Relaxed structures: SrAl2HfO6

In SrAl2HfO6, every Hf atom was replaced by Ti, Zr, Nb or Sn. Each began in the structure of SrAl2HfO6, and the atoms and the lattice relaxed within its symmetry.

SrAl2TiO6 (P-3m1), held on the lattice of SrAl2HfO6, relaxed in PBE (VASP):
{"group": "P-3m1", "cell": {"a": 3.506, "c": 11.529}, "sites": [["Al", "2d", "1/3", "2/3", 0.277], ["O", "2c", 0, 0, 0.3099], ["O", "2d", "1/3", "2/3", 0.1274], ["O", "2d", "1/3", "2/3", 0.441], ["Sr", "1a", 0, 0, 0], ["Ti", "1b", 0, 0, 0.5]]}
